Relaxed structures: NiAl2

One point defect at a time was put into NiAl2: Al vacancy; Ni vacancy; H interstitial. The perfect cell has 27 atoms. Its lattice was held, and the atoms relaxed.

NiAl2 (P-3m1), relaxed in r2SCAN (VASP):
{"group": "P-3m1", "cell": {"a": 2.77, "c": 6.056}, "sites": [["Al", "2d", "1/3", "2/3", 0.6935], ["Ni", "1a", 0, 0, 0]]}

A neutral Al vacancy in NiAl2 (P-3m1), 27-atom cell, relaxed in r2SCAN (VASP):
{"group": "R3m", "cell": {"a": 8.311, "c": 18.168}, "sites": [["Al", "3a", 0, 0, 0.2135], ["Al", "3a", 0, 0, 0.5467], ["Al", "9b", 0.109, 0.5545, 0.6759], ["Al", "9b", 0.1097, 0.5549, 0.3409], ["Al", "9b", 0.111, 0.2219, 0.3427], ["Al", "18c", 0.0002, 0.3273, 0.8803], ["Ni", "9b", 0.2208, 0.4415, 0.7785], ["Ni", "9b", 0.2214, 0.4428, 0.112], ["Ni", "9b", 0.2219, 0.1109, 0.776]]}

A neutral Ni vacancy in NiAl2 (P-3m1), 27-atom cell, relaxed in r2SCAN (VASP):
{"group": "R-3m", "cell": {"a": 8.311, "c": 18.168}, "sites": [["Al", "18h", 0.109, 0.2181, 0.0988], ["Al", "18h", 0.1099, 0.555, 0.4353], ["Al", "18h", 0.1107, 0.5553, 0.1034], ["Ni", "6c", 0, 0, 0.3339], ["Ni", "18f", 0, 0.3375, 0]]}

A neutral Ni vacancy in NiAl2 (P-3m1), 27-atom cell, relaxed in PBEsol (VASP):
{"group": "R-3m", "cell": {"a": 8.344, "c": 18.145}, "sites": [["Al", "18h", 0.1083, 0.2167, 0.0971], ["Al", "18h", 0.11, 0.555, 0.4351], ["Al", "18h", 0.1106, 0.5553, 0.1033], ["Ni", "6c", 0, 0, 0.334], ["Ni", "18f", 0, 0.3394, 0]]}

A neutral H interstitial in NiAl2 (P-3m1), 27-atom cell, relaxed in r2SCAN (VASP):
{"group": "R3m", "cell": {"a": 8.311, "c": 18.168}, "sites": [["Al", "3a", 0, 0, 0.2159], ["Al", "3a", 0, 0, 0.5452], ["Al", "3a", 0, 0, 0.8799], ["Al", "9b", 0.1077, 0.5538, 0.6731], ["Al", "9b", 0.1101, 0.5551, 0.0088], ["Al", "9b", 0.1106, 0.2212, 0.6744], ["Al", "18c", 0.0001, 0.3327, 0.5462], ["H", "3a", 0, 0, 0.1037], ["Ni", "9b", 0.2195, 0.439, 0.7769], ["Ni", "9b", 0.2215, 0.1107, 0.7774], ["Ni", "9b", 0.2216, 0.4433, 0.1104]]}
